Crystal record: HoV2Fe10 (Immm)

The starting structure is Materials Project mp-1224152.

Method
VASP relaxed the atoms and the lattice in PBE, with PBE PAW potentials (V_pv, Fe_pv, Ho_3), a 520 eV cutoff, Gaussian smearing of 0.1 eV and 6×6×6 k-points along the computed cell's own vectors. The spins are collinear and spin–orbit coupling is left out, so no moment has an orbital part. An atom's moment is the part within a sphere round it, so the atoms' moments needn't add up to the cell's. In a test, such moments on V to Ni lay typically 0.2 to 0.4 μB from measured ordered moments. In a test, a search of spin orders like the one below ended with antiparallel spins for three in four known antiferromagnets, and with parallel ones for seven in eight ferromagnets.

Computing times, on virtual CPUs of a shared Intel Xeon server
Method | k-points | Work | Runs | Total CPU time
PBE (VASP) | 6×6×6 | 1 cell of 13 atoms, relaxed | 6 | 56 h
A total includes any relaxation, mostly from another method's geometry, and further runs for band edges, spin states, other properties or references, whose cells and meshes can differ.

The 4f electrons of Ho are frozen in the core, as in Ho³⁺, so no computed moment includes theirs. By Hund's rules the free ion has 10 μB, from spin and orbit together, and a crystal's field can lower that. The PBE formation energy is against the pure elements, each relaxed by the same method, and has no fitted corrections. In a test on known compounds, such values lay typically 0.05 eV per atom from measured enthalpies, and over 0.18 in one case of ten. It doesn't show whether the crystal is stable against other compounds.

Structure
The crystal is orthorhombic (Immm). Its 13-atom cell in JSON:
{"lattice_angstrom": [[-2.3368, 4.2031, 4.2424], [2.3368, -4.2031, 4.2424], [2.3368, 4.2031, -4.2424]], "species": ["V", "V", "Fe", "Fe", "Fe", "Fe", "Fe", "Fe", "Fe", "Fe", "Fe", "Fe", "Ho"], "fractional": [[0.6409, 0.6409, 0.0], [0.3591, 0.3591, 0.0], [0.0, 0.0, 0.5], [0.0, 0.5, 0.0], [0.5, 0.5, 0.5], [0.5, 0.0, 0.0], [0.2249, 0.5, 0.7249], [0.7751, 0.5, 0.2751], [0.228, 0.728, 0.5], [0.772, 0.272, 0.5], [0.6411, 0.0, 0.6411], [0.3589, 0.0, 0.3589], [0.0, 0.0, 0.0]]}

Spin moments in μB, without the 4f electrons of Ho, in the same order of atoms:
PBE: −1.01 −1.01 1.70 1.70 1.70 1.70 2.05 2.05 1.99 1.99 2.38 2.38 −0.37

Results
Net spin moment of the 13-atom cell, without the 4f electrons of Ho: PBE gives 16.60 μB
Formation energy: PBE gives −0.078 eV/atom
Volume: PBE gives 12.82 Å³ per atom

In PBE the state given has antiparallel spins that don't cancel, and no gap or one of under 0.1 eV. Its spins started with sizes of 2.5 μB on V and 3 μB on Fe. The crystal was first relaxed from a start with parallel spins, and two other patterns of signs were then tried at that geometry. The first state is the one given. The nearest other had antiparallel spins that cancel, and lay 92 meV per atom of Fe or V above it. An order that wasn't tried may lie lower. The relaxation kept the symmetry of the atoms and their starting spins. Any distortions of under 0.02 Å were then averaged out.